Relaxed structures: CoPt2Ni

Films of CoPt2Ni were cut with (10-10) or (11-20) faces. Each has the bulk's composition, and bare surfaces. The in-plane lattice was held at the bulk's, and all atoms relaxed.

CoPt2Ni (R-3m), spin-polarized, relaxed in r2SCAN:
{"group": "R-3m", "cell": {"a": 2.693, "c": 25.591}, "sites": [["Co", "3a", 0, 0, 0], ["Ni", "3b", 0, 0, 0.5], ["Pt", "6c", 0, 0, 0.2501]]}

The (10-10) surface of CoPt2Ni (R-3m), 7.7 Å film, spin-polarized, relaxed in r2SCAN:
40
Lattice="25.5935 0 0 0 2.6931 0 0 0 19.9427" pbc="T T F"
Pt 2.291 1.347 6.482
Pt 15.105 1.347 6.507
Ni 21.437 1.347 6.738
Co 8.601 1.347 6.82
Pt 10.694 0 7.215
Ni 4.295 0 7.347
Pt 23.502 0 7.316
Co 17.082 0 7.434
Pt 19.232 1.347 7.855
Pt 6.405 1.347 7.958
Ni 12.816 1.347 8.017
Co 0.018 1.347 8.053
Pt 2.115 0 8.796
Pt 14.882 0 8.816
Ni 21.369 0 8.838
Co 8.563 0 8.857
Ni 4.276 1.347 9.558
Pt 10.726 1.347 9.595
Co 17.065 1.347 9.564
Pt 23.492 1.347 9.695
Pt 19.164 0 10.248
Pt 6.336 0 10.348
Ni 12.787 0 10.385
Co 25.591 0 10.378
Pt 2.18 1.347 11.127
Co 8.499 1.347 11.085
Pt 14.947 1.347 11.146
Ni 21.287 1.347 11.105
Ni 4.247 0 11.925
Co 17.044 0 11.889
Pt 10.657 0 11.985
Pt 23.424 0 12.087
Co 25.573 1.347 12.508
Ni 12.767 1.347 12.595
Pt 19.154 1.347 12.626
Pt 6.368 1.347 12.727
Co 8.461 0 13.123
Ni 21.219 0 13.204
Pt 1.957 0 13.435
Pt 14.772 0 13.461

The (10-10) surface of CoPt2Ni (R-3m), 7.7 Å film, spin-polarized, relaxed in PBEsol:
40
Lattice="25.3081 0 0 0 2.6723 0 0 0 19.9427" pbc="T T F"
Pt 14.953 1.336 6.48
Pt 2.206 1.336 6.591
Co 8.498 1.336 6.822
Ni 21.224 1.336 6.819
Pt 10.569 0 7.282
Pt 23.29 0 7.333
Ni 4.23 0 7.445
Co 16.915 0 7.416
Pt 6.321 1.336 7.911
Pt 19.015 1.336 7.883
Ni 12.65 1.336 8.065
Co 0.025 1.336 8.161
Co 8.45 0 8.821
Pt 14.738 0 8.755
Pt 2.101 0 8.887
Ni 21.113 0 8.866
Co 16.875 1.336 9.547
Ni 4.238 1.336 9.641
Pt 10.542 1.336 9.646
Pt 23.231 1.336 9.681
Pt 6.331 0 10.297
Ni 12.634 0 10.302
Pt 18.949 0 10.262
Co 25.305 0 10.395
Co 8.422 1.336 11.122
Pt 14.771 1.336 11.056
Ni 21.067 1.336 11.076
Pt 2.134 1.336 11.188
Co 16.847 0 11.782
Ni 4.222 0 11.877
Pt 10.551 0 12.031
Pt 23.165 0 12.06
Ni 12.642 1.336 12.498
Co 25.265 1.336 12.526
Pt 18.89 1.336 12.61
Pt 6.303 1.336 12.661
Co 8.374 0 13.12
Ni 20.956 0 13.123
Pt 14.666 0 13.352
Pt 1.919 0 13.462

The (11-20) surface of CoPt2Ni (R-3m), 12.0 Å film, spin-polarized, relaxed in r2SCAN:
36
Lattice="8.6717 0.0052 0 -0.8392 4.5886 0 0 0 23.689" pbc="T T F"
Pt 1.942 1.166 6.504
Pt 5.891 3.428 6.504
Ni 4.336 0.003 6.682
Co -0.42 2.294 6.805
Pt 6.282 1.132 7.749
Pt 1.551 3.462 7.749
Co 0 0 7.843
Ni 3.916 2.297 7.826
Ni 4.336 0.003 9.163
Pt 1.966 1.159 9.165
Co -0.42 2.294 9.217
Pt 5.866 3.435 9.165
Co 0 0 10.505
Pt 6.292 1.146 10.496
Ni 3.916 2.297 10.514
Pt 1.54 3.447 10.496
Ni 4.336 0.003 11.844
Pt 1.953 1.15 11.844
Co -0.42 2.294 11.844
Pt 5.879 3.443 11.844
Co 0 0 13.184
Pt 6.292 1.146 13.193
Ni 3.916 2.297 13.175
Pt 1.54 3.447 13.193
Ni 4.336 0.003 14.526
Pt 1.966 1.159 14.524
Co -0.42 2.294 14.472
Pt 5.866 3.435 14.524
Co 0 0 15.846
Pt 6.282 1.132 15.94
Ni 3.916 2.297 15.863
Pt 1.551 3.462 15.94
Co -0.42 2.294 16.883
Ni 4.336 0.003 17.007
Pt 1.942 1.166 17.185
Pt 5.891 3.428 17.185

The (11-20) surface of CoPt2Ni (R-3m), 12.0 Å film, spin-polarized, relaxed in PBEsol:
36
Lattice="8.576 0 0 -0.8326 4.553 0 0 0 23.689" pbc="T T F"
Pt 1.904 1.142 6.544
Pt 5.839 3.411 6.544
Ni 4.288 0 6.759
Co -0.416 2.276 6.802
Pt 6.217 1.132 7.774
Pt 1.526 3.421 7.774
Co 0 0 7.853
Ni 3.872 2.276 7.854
Ni 4.288 0 9.228
Pt 1.934 1.138 9.185
Co -0.416 2.276 9.215
Pt 5.809 3.415 9.185
Co 0 0 10.509
Pt 6.234 1.142 10.507
Ni 3.872 2.276 10.533
Pt 1.51 3.411 10.507
Ni 4.288 0 11.844
Pt 1.921 1.133 11.844
Co -0.416 2.276 11.844
Pt 5.822 3.42 11.844
Co 0 0 13.18
Pt 6.234 1.142 13.182
Ni 3.872 2.276 13.156
Pt 1.51 3.411 13.182
Ni 4.288 0 14.461
Pt 1.934 1.138 14.504
Co -0.416 2.276 14.474
Pt 5.809 3.415 14.504
Co 0 0 15.836
Ni 3.872 2.276 15.835
Pt 6.217 1.132 15.915
Pt 1.526 3.421 15.915
Ni 4.288 0 16.93
Co -0.416 2.276 16.887
Pt 1.904 1.142 17.145
Pt 5.839 3.411 17.145
